Relaxed structures: LiFeP

One point defect at a time was put into LiFeP: Li vacancy; P vacancy; Fe vacancy. The perfect cell has 24 atoms. Its lattice was held, and the atoms relaxed.

LiFeP (P4/nmm), relaxed in LDA (our DFT code):
{"group": "P4/nmm", "origin": 2, "cell": {"a": 3.613, "c": 5.738}, "sites": [["Fe", "2a", 0.25, 0.75, 0], ["Li", "2c", 0.25, 0.25, 0.6549], ["P", "2c", 0.25, 0.25, 0.2085]]}

LiFeP (P4/nmm), relaxed in vdW-DF-C09 (SIESTA):
{"group": "P4/nmm", "origin": 2, "cell": {"a": 3.656, "c": 5.877}, "sites": [["Fe", "2a", 0.25, 0.75, 0], ["Li", "2c", 0.25, 0.25, 0.6526], ["P", "2c", 0.25, 0.25, 0.2124]]}

A neutral Li vacancy in LiFeP (P4/nmm), 24-atom cell, relaxed in PBEsol (GPAW):
{"group": "I4mm", "cell": {"a": 7.319, "c": 11.728}, "sites": [["Fe", "8d", 0, 0.249, 0.4997], ["Fe", "8d", 0, 0.2493, 0.9997], ["Li", "2a", 0, 0, 0.3258], ["Li", "4b", 0, 0.5, 0.3268], ["Li", "8c", 0.2454, 0.2454, 0.675], ["P", "2a", 0, 0, 0.104], ["P", "2a", 0, 0, 0.6037], ["P", "4b", 0, 0.5, 0.1032], ["P", "8c", 0.2492, 0.2492, 0.8956]]}

A neutral Li vacancy in LiFeP (P4/nmm), 24-atom cell, relaxed in LDA (our DFT code):
{"group": "I4mm", "cell": {"a": 7.226, "c": 11.476}, "sites": [["Fe", "8d", 0, 0.2489, 0.4998], ["Fe", "8d", 0, 0.2493, 0.9997], ["Li", "2a", 0, 0, 0.3266], ["Li", "4b", 0, 0.5, 0.3276], ["Li", "8c", 0.2458, 0.2458, 0.6741], ["P", "2a", 0, 0, 0.104], ["P", "2a", 0, 0, 0.6038], ["P", "4b", 0, 0.5, 0.1033], ["P", "8c", 0.2492, 0.2492, 0.8955]]}

A neutral Li vacancy in LiFeP (P4/nmm), 24-atom cell, relaxed in r2SCAN (our DFT code):
{"group": "I4mm", "cell": {"a": 7.343, "c": 11.686}, "sites": [["Fe", "8d", 0, 0.2491, 0.9995], ["Fe", "8d", 0, 0.2491, 0.4997], ["Li", "2a", 0, 0, 0.3254], ["Li", "4b", 0, 0.5, 0.3268], ["Li", "8c", 0.2442, 0.2442, 0.6755], ["P", "2a", 0, 0, 0.1017], ["P", "2a", 0, 0, 0.6003], ["P", "4b", 0, 0.5, 0.1012], ["P", "8c", 0.2495, 0.2495, 0.8978]]}

A neutral Li vacancy in LiFeP (P4/nmm), 24-atom cell, relaxed in vdW-DF-C09 (SIESTA):
{"group": "I4mm", "cell": {"a": 7.312, "c": 11.755}, "sites": [["Fe", "8d", 0, 0.2488, 0.4996], ["Fe", "8d", 0, 0.2494, 0.9998], ["Li", "2a", 0, 0, 0.3256], ["Li", "4b", 0, 0.5, 0.3262], ["Li", "8c", 0.2455, 0.2455, 0.6752], ["P", "2a", 0, 0, 0.1062], ["P", "2a", 0, 0, 0.6063], ["P", "4b", 0, 0.5, 0.1053], ["P", "8c", 0.2488, 0.2488, 0.8934]]}

A neutral P vacancy in LiFeP (P4/nmm), 24-atom cell, spin-polarized, relaxed in LDA (our DFT code):
{"group": "I4mm", "cell": {"a": 7.226, "c": 11.476}, "sites": [["Fe", "8d", 0, 0.2364, 0.2449], ["Fe", "8d", 0, 0.2521, 0.752], ["Li", "2a", 0, 0, 0.4224], ["Li", "2a", 0, 0, 0.9318], ["Li", "4b", 0, 0.5, 0.4222], ["Li", "8c", 0.2389, 0.2389, 0.5761], ["P", "2a", 0, 0, 0.649], ["P", "4b", 0, 0.5, 0.1454], ["P", "8c", 0.2494, 0.2494, 0.3558]]}

A neutral P vacancy in LiFeP (P4/nmm), 24-atom cell, spin-polarized, relaxed in vdW-DF-C09 (SIESTA):
{"group": "I4mm", "cell": {"a": 7.312, "c": 11.755}, "sites": [["Fe", "8d", 0, 0.2328, 0.2428], ["Fe", "8d", 0, 0.2521, 0.7522], ["Li", "2a", 0, 0, 0.4242], ["Li", "2a", 0, 0, 0.9393], ["Li", "4b", 0, 0.5, 0.4225], ["Li", "8c", 0.2404, 0.2404, 0.5749], ["P", "2a", 0, 0, 0.6474], ["P", "4b", 0, 0.5, 0.1428], ["P", "8c", 0.25, 0.25, 0.858]]}

A neutral Fe vacancy in LiFeP (P4/nmm), 24-atom cell, relaxed in PBEsol (GPAW):
{"group": "I-4m2", "cell": {"a": 7.319, "c": 11.728}, "sites": [["Fe", "2a", 0, 0, 0], ["Fe", "4f", 0, 0.5, 0.0031], ["Fe", "8g", 0.2483, 0.2483, 0.5], ["Li", "8i", 0, 0.2459, 0.6707], ["Li", "8i", 0, 0.2481, 0.1749], ["P", "8i", 0, 0.2489, 0.3992], ["P", "8i", 0, 0.2513, 0.8961]]}

A neutral Fe vacancy in LiFeP (P4/nmm), 24-atom cell, relaxed in LDA (our DFT code):
{"group": "I-4m2", "cell": {"a": 7.226, "c": 11.476}, "sites": [["Fe", "2a", 0, 0, 0], ["Fe", "4f", 0, 0.5, 0.0031], ["Fe", "8g", 0.2482, 0.2482, 0.5], ["Li", "8i", 0, 0.2463, 0.6702], ["Li", "8i", 0, 0.247, 0.1742], ["P", "8i", 0, 0.249, 0.3989], ["P", "8i", 0, 0.2514, 0.896]]}

A neutral Fe vacancy in LiFeP (P4/nmm), 24-atom cell, relaxed in r2SCAN (our DFT code):
{"group": "I-4m2", "cell": {"a": 7.343, "c": 11.686}, "sites": [["Fe", "2b", 0, 0, 0.5], ["Fe", "4f", 0, 0.5, 0.5018], ["Fe", "8g", 0.2485, 0.2485, 0], ["Li", "8i", 0, 0.2439, 0.17], ["Li", "8i", 0, 0.2485, 0.6747], ["P", "8i", 0, 0.2507, 0.3973], ["P", "8i", 0, 0.2517, 0.9002]]}

A neutral Fe vacancy in LiFeP (P4/nmm), 24-atom cell, relaxed in vdW-DF-C09 (SIESTA):
{"group": "I-4m2", "cell": {"a": 7.312, "c": 11.755}, "sites": [["Fe", "2a", 0, 0, 0], ["Fe", "4f", 0, 0.5, 0.003], ["Fe", "8g", 0.2487, 0.2487, 0.5], ["Li", "8i", 0, 0.2465, 0.671], ["Li", "8i", 0, 0.2493, 0.1752], ["P", "8i", 0, 0.2482, 0.3977], ["P", "8i", 0, 0.2512, 0.894]]}
